Monoclinic C6Cl4S4 from first principles

This crystal was modelled from C6H4S4 (P21/c) by replacing H by Cl.

We optimised the atoms and lattice with plane-wave r2SCAN+D3(BJ) in our DFT code, keeping the symmetry. We then ran G0W0@r2SCAN (VASP) on the result. For comparison we relaxed it with rVV10 (our DFT code).

Computing times, on virtual CPUs of a shared AMD EPYC server
Method | k-points | One run
r2SCAN+D3(BJ) (our DFT code) | 3×5×2 | 2.1 min on 1 CPU
rVV10 (our DFT code) | 3×5×2 | 73 s on 1 CPU
mBEEF (VASP) | 3×5×2 | not given
r2SCAN+rVV10 (our DFT code) | 3×5×2 | 50 s on 2 CPUs
DD-r2SCANH (our DFT code) | 2×3×1 | 2.2 min on 2 CPUs
HSE06+D3(BJ) (our DFT code) | 3×4×2 | 2.3 min on 4 CPUs
G0W0@r2SCAN (VASP) | 2×3×1 | not given
evGW@r2SCAN (VASP) | 2×3×1 | not given
One run is the wall time to compute the 28-atom cell from scratch, at fixed geometry with those k-points, plus any analysis of its bands, orbitals and charges, which differs between methods. One run of DD-r2SCANH (our DFT code) leaves out the run for its permittivity. Semilocal runs correct the energies, forces and stresses of HSE06+D3(BJ) (our DFT code) for a coarse k-mesh, and a single run's time leaves them out.

The cell's proportions changed by 32% as it relaxed. The G0W0@r2SCAN gap is rough, as its basis and k-mesh aren't fully converged. The formation energy's elemental references include diamond-cubic C and the S8 molecule.

The crystal is monoclinic, P21/c (No. 14), with a = 9.022 Å, b = 3.819 Å, c = 16.383 Å, β = 97.7°. Its sites are Cl 4e (0.511, 0.046, 0.3930), 4e (0.730, 0.019, 0.2496); C 4e (0.308, 0.679, 0.0941), 4e (0.218, 0.668, 0.1531), 4e (0.056, 0.929, 0.0264); S 4e (0.767, 0.159, 0.0024), 4e (0.035, 0.818, 0.1283).

Property | Method and value
Band gap (eV) | r2SCAN+D3(BJ) gives 1.23, G0W0@r2SCAN gives 3.12, rVV10 gives 0.99
Formation energy (eV/atom) | r2SCAN+D3(BJ) gives 0.101, rVV10 gives 0.076
Volume per atom (Å³) | r2SCAN+D3(BJ) gives 19.98, rVV10 gives 19.51
Harmonic-mean electron mass (m_e) | r2SCAN+D3(BJ) gives 1.436, rVV10 gives 1.509

In r2SCAN+D3(BJ) the gap is direct; the valence edge is mainly S p and C p; the conduction edge is mainly S p and C p. evGW@r2SCAN tends to overestimate gaps. The self-consistent evGW@r2SCAN in the program VASP gives a band gap of 3.62 eV.

At 0 K, r2SCAN+D3(BJ) finds no imaginary vibration at the zone centre. In r2SCAN+D3(BJ) it is unstable against its elements.